Crystal record: BaHfF6 (Fm-3m)

BaHfF6 was modelled from BaSnF6 (Fm-3m) by replacing Sn by Hf.

The geometry is from HSE06 (VASP, 520 eV cutoff) under symmetry constraints. Single-point runs followed with GLLB-SC (GPAW). Values from r2SCAN (VASP) and the machine-learned potential SevenNet-0 follow a separate relaxation.

Computing times, on virtual CPUs of a shared Intel Xeon server
Method | k-points | One run
HSE06 (VASP) | 3×3×3 | not given
r2SCAN (VASP) | 5×5×5 | not given
GLLB-SC (GPAW) | 5×5×5 | 93 s on 2 CPUs
mTASK (VASP) | 5×5×5 | not given
TPSSh (VASP) | 3×3×3 | not given
HSE06+BSE (VASP) | 4×4×4 | not given
SevenNet-0 | n/a | under 1 s on 1 CPU
One run is the wall time to compute the 8-atom cell from scratch, at fixed geometry with those k-points, plus any analysis of its bands, orbitals and charges, which differs between methods. Semilocal runs correct the energies, forces and stresses of HSE06 (VASP) and TPSSh (VASP) for a coarse k-mesh, and a single run's time leaves them out. The time of a method with +BSE in its name includes its semilocal bands and screening, but not the run whose gap it borrows.

The HSE06 k-mesh is coarse, which can put its gap about 0.05 eV off.

{"space_group": "Fm-3m (No. 225)", "abc_angstrom": [9.174, 9.174, 9.174], "angles": [90, 90, 90], "sites": [["F", "24e", 0, 0, 0.2827], ["Hf", "4b", 0, 0, 0.5], ["Ba", "4a", 0, 0, 0]]}

Ba has 6 F at 2.59 Å; Hf has 6 F at 1.99 Å.

Property | HSE06 | r2SCAN | SevenNet-0 | GLLB-SC
Band gap (eV) | 9.14 | 7.95 | n/a | 12.67
Formation energy (eV/atom) | −4.091 | −4.179 | −3.865 | n/a
Volume per atom (Å³) | 24.13 | 24.07 | 24.94 | n/a
Bulk modulus (GPa) | 43 | 45 | 38 | n/a
Harmonic-mean electron mass (m_e) | n/a | 0.664 | n/a | 0.690
Shear modulus (GPa) | 15 | 15 | 13 | n/a
Highest TO phonon at Γ (cm⁻¹) | n/a | n/a | 585 | n/a

In HSE06 the gap is direct; the valence edge is mainly F p; the conduction edge is mainly F s and Hf s. Excitons were added by the Bethe-Salpeter equation (HSE06+BSE, in VASP), on PBEsol bands moved rigidly to the gap of HSE06. In tests, such excitons' binding energies lay up to 35% above those of published calculations. The ions are held still. In a polar crystal their screening weakens the real binding, at times severalfold if it is well under 1 eV. The equation's k-mesh and limited bands can put its refractive index 5% off, or 10% near the absorption edge. HSE06's gap is often 1 to 3 eV too narrow in a wide-gap crystal, and about 1 eV in a thin film, which puts the excitons too low by as much, and an index up to 15% too high. In HSE06+BSE, the lowest direct exciton's binding energy is 3.19 eV, the lowest bright exciton's energy is 6.57 eV and the mean refractive index at 589 nm is 1.44. The binding energy counts from the smallest direct gap, and that exciton is dark or weak.

At 0 K, PBEsol in the program GPAW finds no imaginary vibration at the zone centre, though local-orbital WC in the program SIESTA finds it unstable, with imaginary vibration at the zone centre (down to 37i cm⁻¹).